Relaxed structures: TiRhGe

In TiRhGe, every Ge atom was replaced by Si, Ga or Sn. Each began in the structure of TiRhGe, and the atoms and the lattice relaxed within its symmetry.

TiRhGe (P63/mmc), relaxed in PBEsol+SOC (VASP):
{"group": "P6_3/mmc", "cell": {"a": 4.315, "c": 5.362}, "sites": [["Ge", "2d", "1/3", "2/3", 0.75], ["Rh", "2c", "1/3", "2/3", 0.25], ["Ti", "2a", 0, 0, 0]]}

TiRhGe (P63/mmc), relaxed in OFR2 (VASP):
{"group": "P6_3/mmc", "cell": {"a": 4.313, "c": 5.389}, "sites": [["Ge", "2d", "1/3", "2/3", 0.75], ["Rh", "2c", "1/3", "2/3", 0.25], ["Ti", "2a", 0, 0, 0]]}

TiRhGe (P63/mmc), relaxed in HSE06 (our DFT code):
{"group": "P6_3/mmc", "cell": {"a": 4.344, "c": 5.291}, "sites": [["Ge", "2d", "1/3", "2/3", 0.75], ["Rh", "2c", "1/3", "2/3", 0.25], ["Ti", "2a", 0, 0, 0]]}

TiRhSi (P63/mmc), relaxed in PBEsol (our DFT code):
{"group": "P6_3/mmc", "cell": {"a": 4.244, "c": 5.278}, "sites": [["Rh", "2c", "1/3", "2/3", 0.25], ["Si", "2d", "1/3", "2/3", 0.75], ["Ti", "2a", 0, 0, 0]]}

TiRhSi (P63/mmc), relaxed in PBEsol+SOC (VASP):
{"group": "P6_3/mmc", "cell": {"a": 4.247, "c": 5.276}, "sites": [["Rh", "2c", "1/3", "2/3", 0.25], ["Si", "2d", "1/3", "2/3", 0.75], ["Ti", "2a", 0, 0, 0]]}

TiRhSi (P63/mmc), relaxed in r2SCAN+D3(BJ) (our DFT code):
{"group": "P6_3/mmc", "cell": {"a": 4.241, "c": 5.284}, "sites": [["Rh", "2c", "1/3", "2/3", 0.25], ["Si", "2d", "1/3", "2/3", 0.75], ["Ti", "2a", 0, 0, 0]]}

TiRhSi (P63/mmc), relaxed in OFR2 (VASP):
{"group": "P6_3/mmc", "cell": {"a": 4.247, "c": 5.313}, "sites": [["Rh", "2c", "1/3", "2/3", 0.25], ["Si", "2d", "1/3", "2/3", 0.75], ["Ti", "2a", 0, 0, 0]]}

TiRhSi (P63/mmc), relaxed in HSE06 (our DFT code):
{"group": "P6_3/mmc", "cell": {"a": 4.269, "c": 5.234}, "sites": [["Rh", "2c", "1/3", "2/3", 0.25], ["Si", "2d", "1/3", "2/3", 0.75], ["Ti", "2a", 0, 0, 0]]}

TiRhGa (P63/mmc), relaxed in PBEsol (our DFT code):
{"group": "P6_3/mmc", "cell": {"a": 4.357, "c": 5.2}, "sites": [["Ga", "2d", "1/3", "2/3", 0.75], ["Rh", "2c", "1/3", "2/3", 0.25], ["Ti", "2a", 0, 0, 0]]}

TiRhGa (P63/mmc), relaxed in PBEsol+SOC (VASP):
{"group": "P6_3/mmc", "cell": {"a": 4.358, "c": 5.201}, "sites": [["Ga", "2d", "1/3", "2/3", 0.75], ["Rh", "2c", "1/3", "2/3", 0.25], ["Ti", "2a", 0, 0, 0]]}

TiRhGa (P63/mmc), relaxed in r2SCAN+D3(BJ) (our DFT code):
{"group": "P6_3/mmc", "cell": {"a": 4.355, "c": 5.207}, "sites": [["Ga", "2d", "1/3", "2/3", 0.75], ["Rh", "2c", "1/3", "2/3", 0.25], ["Ti", "2a", 0, 0, 0]]}

TiRhGa (P63/mmc), relaxed in OFR2 (VASP):
{"group": "P6_3/mmc", "cell": {"a": 4.358, "c": 5.219}, "sites": [["Ga", "2d", "1/3", "2/3", 0.75], ["Rh", "2c", "1/3", "2/3", 0.25], ["Ti", "2a", 0, 0, 0]]}

TiRhGa (P63/mmc), relaxed in HSE06 (our DFT code):
{"group": "P6_3/mmc", "cell": {"a": 4.373, "c": 5.229}, "sites": [["Ga", "2d", "1/3", "2/3", 0.75], ["Rh", "2c", "1/3", "2/3", 0.25], ["Ti", "2a", 0, 0, 0]]}

TiRhSn (P63/mmc), relaxed in PBEsol (our DFT code):
{"group": "P6_3/mmc", "cell": {"a": 4.55, "c": 5.494}, "sites": [["Rh", "2c", "1/3", "2/3", 0.25], ["Sn", "2d", "1/3", "2/3", 0.75], ["Ti", "2a", 0, 0, 0]]}

TiRhSn (P63/mmc), relaxed in PBEsol+SOC (VASP):
{"group": "P6_3/mmc", "cell": {"a": 4.55, "c": 5.496}, "sites": [["Rh", "2c", "1/3", "2/3", 0.25], ["Sn", "2d", "1/3", "2/3", 0.75], ["Ti", "2a", 0, 0, 0]]}

TiRhSn (P63/mmc), relaxed in r2SCAN+D3(BJ) (our DFT code):
{"group": "P6_3/mmc", "cell": {"a": 4.552, "c": 5.506}, "sites": [["Rh", "2c", "1/3", "2/3", 0.25], ["Sn", "2d", "1/3", "2/3", 0.75], ["Ti", "2a", 0, 0, 0]]}

TiRhSn (P63/mmc), relaxed in OFR2 (VASP):
{"group": "P6_3/mmc", "cell": {"a": 4.555, "c": 5.526}, "sites": [["Rh", "2c", "1/3", "2/3", 0.25], ["Sn", "2d", "1/3", "2/3", 0.75], ["Ti", "2a", 0, 0, 0]]}

TiRhSn (P63/mmc), relaxed in HSE06 (our DFT code):
{"group": "P6_3/mmc", "cell": {"a": 4.576, "c": 5.469}, "sites": [["Rh", "2c", "1/3", "2/3", 0.25], ["Sn", "2d", "1/3", "2/3", 0.75], ["Ti", "2a", 0, 0, 0]]}

TiRhSn (P63/mmc), held on the lattice of TiRhGe, relaxed in r2SCAN (our DFT code):
{"group": "P6_3/mmc", "cell": {"a": 4.327, "c": 5.411}, "sites": [["Rh", "2c", "1/3", "2/3", 0.25], ["Sn", "2d", "1/3", "2/3", 0.75], ["Ti", "2a", 0, 0, 0]]}

TiRhSn (P63/mmc), held on the lattice of TiRhGe, relaxed in PBEsol (our DFT code):
{"group": "P6_3/mmc", "cell": {"a": 4.309, "c": 5.358}, "sites": [["Rh", "2c", "1/3", "2/3", 0.25], ["Sn", "2d", "1/3", "2/3", 0.75], ["Ti", "2a", 0, 0, 0]]}

TiRhSn (P63/mmc), held on the lattice of TiRhGe, relaxed in PBEsol+SOC (VASP):
{"group": "P6_3/mmc", "cell": {"a": 4.315, "c": 5.361}, "sites": [["Rh", "2c", "1/3", "2/3", 0.25], ["Sn", "2d", "1/3", "2/3", 0.75], ["Ti", "2a", 0, 0, 0]]}

TiRhSn (P63/mmc), held on the lattice of TiRhGe, relaxed in r2SCAN+D3(BJ) (our DFT code):
{"group": "P6_3/mmc", "cell": {"a": 4.31, "c": 5.362}, "sites": [["Rh", "2c", "1/3", "2/3", 0.25], ["Sn", "2d", "1/3", "2/3", 0.75], ["Ti", "2a", 0, 0, 0]]}

TiRhSn (P63/mmc), held on the lattice of TiRhGe, relaxed in OFR2 (VASP):
{"group": "P6_3/mmc", "cell": {"a": 4.313, "c": 5.389}, "sites": [["Rh", "2c", "1/3", "2/3", 0.25], ["Sn", "2d", "1/3", "2/3", 0.75], ["Ti", "2a", 0, 0, 0]]}

TiRhSn (P63/mmc), held on the lattice of TiRhGe, relaxed in HSE06 (our DFT code):
{"group": "P6_3/mmc", "cell": {"a": 4.344, "c": 5.291}, "sites": [["Rh", "2c", "1/3", "2/3", 0.25], ["Sn", "2d", "1/3", "2/3", 0.75], ["Ti", "2a", 0, 0, 0]]}
